Relaxed structures: Ga3AlP4

In Ga3AlP4, one Ga atom in 12 (site 1 of 2) was replaced by Si, Zn or In. All runs used one cell of 32 atoms, in which the atoms and the lattice relaxed.

Si substituting for Ga (site 1 of 2) in Ga3AlP4 (C2221), 1 in 12, relaxed in r2SCAN:
32
Lattice="-5.4549 -5.4629 5.438 5.4343 -5.4432 5.437 5.454 5.4584 5.4326" pbc="T T T"
Ga 1.363 -2.696 2.718
P 2.754 -4.048 4.121
P -0.01 -1.351 4.069
P 2.713 1.373 4.069
Ga -1.367 -2.726 5.437
Si 4.078 -2.727 5.43
Ga 1.363 -0.003 5.408
Ga 4.087 2.735 5.434
Al 1.356 -5.445 5.457
P -2.744 -6.806 6.79
P 2.698 -6.815 6.811
P -0.017 -4.103 6.808
P 5.393 -4.043 6.757
P 2.763 -1.402 6.75
P 5.457 1.378 6.806
Ga 4.051 -5.442 8.149
Ga 1.363 -2.749 8.144
Ga 6.795 -2.693 8.148
Al 4.107 -0.003 8.144
Al -1.393 -5.461 8.161
P 2.703 -4.101 9.522
P 0.008 -1.372 9.504
P 5.45 -1.346 9.523
P 2.731 1.35 9.504
P -0.056 -6.86 9.562
Ga 1.353 0.003 10.844
Al 1.345 -5.456 10.892
Ga 4.077 -2.726 10.866
P 2.715 -6.799 12.246
P 5.446 -4.096 12.227
Ga 4.1 -5.446 13.593
Ga 6.797 -2.745 13.593

Si substituting for Ga (site 1 of 2) in Ga3AlP4 (C2221), 1 in 12, relaxed in PBEsol:
32
Lattice="-5.4414 -5.4493 5.4262 5.423 -5.4313 5.4257 5.4409 5.4463 5.4226" pbc="T T T"
Ga 1.362 -2.689 2.714
P 2.749 -4.039 4.107
P -0.011 -1.347 4.06
P 2.706 1.371 4.063
Al 1.355 -5.432 5.446
Ga -1.364 -2.718 5.425
Si 4.069 -2.722 5.42
Ga 1.361 -0.004 5.398
Ga 4.077 2.73 5.424
P 5.384 -4.036 6.745
P 2.754 -1.398 6.736
P -2.738 -6.791 6.773
P 2.695 -6.801 6.799
P -0.016 -4.089 6.794
P 5.444 1.38 6.793
Al -1.389 -5.449 8.145
Ga 4.043 -5.428 8.131
Ga 1.361 -2.741 8.128
Ga 6.779 -2.688 8.131
Al 4.098 -0.003 8.127
P -0.053 -6.846 9.54
P 2.699 -4.09 9.501
P 0.009 -1.368 9.484
P 5.438 -1.346 9.505
P 2.725 1.348 9.487
Ga 4.068 -2.72 10.845
Ga 1.348 0.005 10.823
Al 1.342 -5.444 10.871
P 2.713 -6.784 12.222
P 5.435 -4.087 12.201
Ga 4.092 -5.432 13.566
Ga 6.783 -2.739 13.567

Zn substituting for Ga (site 1 of 2) in Ga3AlP4 (C2221), 1 in 12, relaxed in r2SCAN:
32
Lattice="-5.4584 -5.4561 5.4549 5.4544 -5.4527 5.4542 5.4578 5.4559 5.454" pbc="T T T"
P -2.737 -4.089 4.098
P 2.733 -4.086 4.093
P 0.005 -1.367 4.095
P 2.73 1.358 4.1
Zn 4.09 -2.727 5.448
Ga -4.106 -5.448 5.471
Ga -1.366 -2.724 5.457
Ga 1.367 -0.007 5.472
Ga 4.092 2.732 5.456
P 2.732 -6.812 6.819
P 0.002 -4.084 6.816
P 5.449 -4.084 6.813
P 2.728 -1.367 6.812
P 5.453 1.363 6.814
Ga 1.354 -8.167 8.192
Al -1.351 -5.463 8.189
Ga 4.112 -5.446 8.173
Ga 1.371 -2.706 8.171
Ga 6.814 -2.747 8.176
Al 4.074 -0.006 8.174
Ga 6.829 2.715 8.185
P -0.004 -6.824 9.548
P 2.733 -4.087 9.537
P -0.005 -1.357 9.55
P 5.453 -1.37 9.541
Al 1.357 -5.461 10.89
Ga 4.09 -2.73 10.905
Al 6.828 0.009 10.891
P 2.722 -6.822 12.273
P 5.45 -4.087 12.279
P 2.728 -1.367 12.274
Ga 4.075 -5.445 13.643

Zn substituting for Ga (site 1 of 2) in Ga3AlP4 (C2221), 1 in 12, relaxed in PBEsol:
32
Lattice="-5.4441 -5.4419 5.443 5.4406 -5.4398 5.4416 5.4428 5.4416 5.4413" pbc="T T T"
P -2.731 -4.078 4.091
P 2.733 -4.069 4.086
P 0.005 -1.362 4.085
P 2.72 1.355 4.091
Ga -1.363 -2.716 5.444
Zn 4.079 -2.721 5.438
Ga 4.08 2.726 5.443
Ga -4.096 -5.433 5.461
Ga 1.363 -0.008 5.461
P 2.727 -6.796 6.805
P 0.003 -4.071 6.8
P 5.429 -4.07 6.792
P 2.725 -1.371 6.789
P 5.438 1.362 6.798
Ga 1.351 -8.147 8.173
Al -1.346 -5.45 8.171
Ga 4.104 -5.432 8.155
Ga 1.368 -2.697 8.153
Ga 6.796 -2.743 8.156
Al 4.062 -0.007 8.155
Ga 6.812 2.707 8.168
P -0.01 -6.817 9.532
P 2.726 -4.076 9.513
P -0.005 -1.353 9.527
P 5.439 -1.37 9.519
Al 1.353 -5.449 10.865
Ga 4.079 -2.724 10.882
Al 6.811 0.009 10.865
P 2.716 -6.806 12.247
P 2.718 -1.365 12.245
P 5.436 -4.078 12.251
Ga 4.064 -5.432 13.613

In substituting for Ga (site 1 of 2) in Ga3AlP4 (C2221), 1 in 12, relaxed in r2SCAN:
32
Lattice="-5.4859 -5.4826 5.4872 5.4895 -5.4853 5.488 5.4867 5.4825 5.488" pbc="T T T"
P -2.747 -4.101 4.131
P 0.004 -1.383 4.128
P 2.756 1.364 4.133
Ga -1.372 -2.739 5.49
In 4.116 -2.742 5.488
Ga 1.344 0.023 5.491
Ga 4.115 2.744 5.49
P 0.005 -4.099 6.847
P 5.475 1.366 6.846
P 5.568 -4.193 6.938
P 2.661 -1.289 6.938
Al -1.368 -5.462 8.208
Ga 6.836 2.739 8.206
Ga 4.126 -5.508 8.255
Ga 6.887 -2.753 8.258
Ga 1.35 -2.736 8.255
Al 4.11 0.021 8.255
P 0.085 -6.775 9.52
P 8.154 1.291 9.521
P 2.76 -4.103 9.597
P -0.012 -1.366 9.616
P 5.478 -1.387 9.6
Al 1.399 -5.463 10.971
Ga 4.116 -2.746 10.974
Ga 1.392 -0.023 10.979
Al 6.841 -0.023 10.971
P 2.745 -6.868 12.339
P 2.755 -1.384 12.347
P 8.247 -1.368 12.338
P 5.476 -4.103 12.35
Ga 4.118 -5.508 13.697
Ga 6.887 -2.745 13.697

In substituting for Ga (site 1 of 2) in Ga3AlP4 (C2221), 1 in 12, relaxed in PBEsol:
32
Lattice="-5.473 -5.4692 5.4746 5.4771 -5.4727 5.4753 5.4736 5.4692 5.4753" pbc="T T T"
P -2.742 -4.091 4.123
P 0.004 -1.379 4.118
P 2.748 1.361 4.125
Ga -1.369 -2.731 5.476
In 4.106 -2.734 5.477
Ga 1.339 0.022 5.478
Ga 4.105 2.738 5.477
P 0.005 -4.087 6.832
P 5.462 1.365 6.83
P 5.555 -4.182 6.921
P 2.653 -1.288 6.921
Ga 4.117 -5.495 8.236
Al -1.366 -5.449 8.189
Ga 1.347 -2.73 8.237
Ga 6.871 -2.747 8.238
Al 4.102 0.021 8.237
Ga 6.82 2.734 8.188
P 0.085 -6.763 9.498
P 8.137 1.289 9.498
P 2.755 -4.093 9.573
P -0.012 -1.362 9.594
P 5.466 -1.387 9.578
Al 1.397 -5.45 10.947
Ga 4.107 -2.741 10.949
Al 6.825 -0.024 10.948
Ga 1.387 -0.023 10.953
P 2.74 -6.853 12.312
P 5.464 -4.094 12.322
P 2.747 -1.382 12.317
P 8.23 -1.367 12.311
Ga 4.111 -5.494 13.665
Ga 6.871 -2.742 13.664
